Relaxed structures: Ge2SeTe

In Ge2SeTe, every Ge atom was replaced by Cd, Sn or Pb. Each began in the structure of Ge2SeTe, and the atoms and the lattice relaxed within its symmetry.

Sn2SeTe (Pmn21), held on the lattice of Ge2SeTe, relaxed in rev-vdW-DF2 (VASP):
{"group": "Pmn2_1", "cell": {"a": 4.062, "b": 11.46, "c": 4.479}, "sites": [["Se", "2a", 0, 0.3917, 0.0115], ["Sn", "2a", 0, 0.1499, 0.4361], ["Sn", "2a", 0, 0.6279, 0.081], ["Te", "2a", 0, 0.8915, 0.4714]]}
